Relaxed structures: W2GeSi3

The outermost plane of Ge on both faces of a (010) film of W2GeSi3 was replaced by Pd, Hf or Pt. The film has 30 atoms in its cell. They relaxed, at the in-plane lattice that an earlier step gave it.

A (010) film of W2GeSi3, about 12 Å thick ({110} on the underlying tetragonal axes), relaxed in PBE:
30
Lattice="7.9709 0 0 0 4.6071 0 0 0 22.2178" pbc="T T F"
Ge 6.733 0 6.187
Si 1.331 0 6.472
Si 2.699 2.304 6.535
Si 5.211 2.304 6.498
W 3.97 0 6.633
W 0.052 2.304 6.631
Si 5.318 0 8.746
Ge 2.645 0 8.808
W 7.949 0 8.813
Si 1.293 2.304 8.803
Si 6.65 2.304 8.757
W 4.006 2.304 8.874
Si 1.304 0 11.109
W 3.976 0 11.109
Ge 6.62 0 11.109
W 0.015 2.304 11.109
Si 2.654 2.304 11.109
Si 5.298 2.304 11.109
W 4.006 2.304 13.344
Ge 2.645 0 13.41
W 7.949 0 13.405
Si 1.293 2.304 13.415
Si 5.318 0 13.472
Si 6.65 2.304 13.461
W 3.97 0 15.585
W 0.052 2.304 15.586
Si 1.331 0 15.746
Si 2.699 2.304 15.683
Si 5.211 2.304 15.72
Ge 6.733 0 16.031

A (010) film of W2GeSi3, about 12 Å thick ({110} on the underlying tetragonal axes), with Pd for the outermost Ge, relaxed in PBE:
30
Lattice="7.9709 0 0 0 4.6071 0 0 0 22.8431" pbc="T T F"
Pd 6.63 0 6.437
Si 1.241 0 6.766
Si 2.708 2.304 6.84
Si 5.282 2.304 6.771
W 4 0 6.933
W 0.001 2.304 6.945
Si 5.355 0 9.029
Ge 2.649 0 9.11
Si 1.302 2.304 9.117
Si 6.656 2.304 9.083
W 0.013 0 9.171
W 4.014 2.304 9.173
Si 1.314 0 11.422
W 3.994 0 11.422
Ge 6.625 0 11.422
W 0.028 2.304 11.422
Si 2.665 2.304 11.422
Si 5.308 2.304 11.422
W 0.013 0 13.672
Ge 2.649 0 13.733
Si 1.302 2.304 13.726
W 4.014 2.304 13.67
Si 5.355 0 13.814
Si 6.656 2.304 13.76
W 4 0 15.91
W 0.001 2.304 15.898
Si 2.708 2.304 16.003
Si 1.241 0 16.077
Si 5.282 2.304 16.073
Pd 6.63 0 16.406

A (010) film of W2GeSi3, about 12 Å thick ({110} on the underlying tetragonal axes), with Hf for the outermost Ge, relaxed in PBE:
30
Lattice="7.9709 0 0 0 4.6071 0 0 0 22.8431" pbc="T T F"
Hf 6.654 0 6.317
Si 1.309 0 6.683
Si 5.22 2.304 6.706
Si 2.666 2.304 6.855
W 3.918 0 6.95
W 0.08 2.304 6.953
Si 5.361 0 8.995
Ge 2.645 0 9.139
W 7.966 0 9.134
Si 1.316 2.304 9.127
Si 6.653 2.304 9.061
W 4.023 2.304 9.177
Si 1.306 0 11.422
W 3.996 0 11.422
Ge 6.632 0 11.422
W 0.028 2.304 11.422
Si 2.677 2.304 11.422
Si 5.316 2.304 11.422
Ge 2.645 0 13.704
W 7.966 0 13.709
Si 1.316 2.304 13.716
W 4.023 2.304 13.666
Si 5.361 0 13.848
Si 6.653 2.304 13.782
W 3.918 0 15.893
W 0.08 2.304 15.89
Si 2.666 2.304 15.988
Si 5.22 2.304 16.137
Si 1.309 0 16.16
Hf 6.654 0 16.526

A (010) film of W2GeSi3, about 12 Å thick ({110} on the underlying tetragonal axes), with Pt for the outermost Ge, relaxed in PBE:
30
Lattice="7.9709 0 0 0 4.6071 0 0 0 22.8431" pbc="T T F"
Pt 6.641 0 6.479
Si 1.264 0 6.735
Si 2.717 2.304 6.821
Si 5.297 2.304 6.787
W 4.041 0 6.931
W 7.939 2.304 6.943
Ge 2.643 0 9.103
Si 5.338 0 9.059
Si 1.294 2.304 9.113
Si 6.649 2.304 9.106
W 0.003 0 9.163
W 4.005 2.304 9.162
Si 1.314 0 11.422
W 3.989 0 11.422
Ge 6.628 0 11.422
W 0.03 2.304 11.422
Si 2.658 2.304 11.422
Si 5.296 2.304 11.422
W 0.003 0 13.681
Ge 2.643 0 13.74
Si 1.294 2.304 13.73
W 4.005 2.304 13.681
Si 6.649 2.304 13.737
Si 5.338 0 13.784
W 4.041 0 15.912
W 7.939 2.304 15.9
Si 2.717 2.304 16.022
Si 1.264 0 16.108
Si 5.297 2.304 16.056
Pt 6.641 0 16.364
